Tetragonal KCoO2 from first principles

The starting structure is Materials Project mp-1180771.

How was it computed?
The geometry is from PBE (VASP, 520 eV cutoff) under symmetry constraints. Single-point runs followed with local-orbital PBEsol+U (SIESTA; U = 4 eV on Co 3d). Values from the machine-learned potential PET-OMat-S follow a separate relaxation.

Computing times, on virtual CPUs of a shared server
Method | k-points | One run
PBE (VASP) | 7×7×7 | not given
PBEsol+U (SIESTA) | 7×7×7 | 74 s on 4 CPUs
PET-OMat-S | n/a | under 1 s on 1 CPU
One run is the wall time to compute the 8-atom cell from scratch, at fixed geometry with those k-points, plus any analysis of its bands, orbitals and charges, which differs between methods.

To within 0.02 Å, the relaxed crystal has the higher symmetry I-42d. In a test of crystals so near a higher symmetry, about one in twenty had stopped over 1 meV per atom short of its minimum. Bulk KCoO2 was computed with one antiparallel order, which can lower its symmetry. At its relaxed geometry under PBE, the parallel order ends about 280 meV per magnetic atom higher, and no other order was tried.

What does the calculation predict?
Property | Method and value
Band gap (eV) | PBE gives 0.00, PBEsol+U gives 1.15
Formation energy (eV/atom) | PBE gives −1.242
Volume per atom (Å³) | PBE gives 15.11, PET-OMat-S gives 15.64
Harmonic-mean electron mass (m_e) | PBEsol+U gives 1.833

It has no band gap in PBE.

What has been measured?
A sample of this composition has been made, with a cell that fits P4/nmm (Jansen et al., 1975).

What is known of its stability?
At 0 K, PET-OMat-S finds it unstable, with imaginary vibration at the zone centre (down to 51i cm⁻¹).

Where are the atoms?
The crystal is tetragonal (I-4). Its primitive cell in fractional coordinates:
a, b, c = 5.464, 5.464, 5.464 Å; α, β, γ = 116.32°, 116.32°, 96.49°
O 0.7462 0.8752 0.3697
O 0.5055 0.3765 0.6303
O 0.6235 0.2538 0.129
O 0.1248 0.4945 0.871
K 0.25 0.75 0.5
K 0 0 0
Co 0.5 0.5 0
Co 0.75 0.25 0.5

K has 4 O at 2.77 to 2.78 Å; Co has 4 O at 1.84 Å.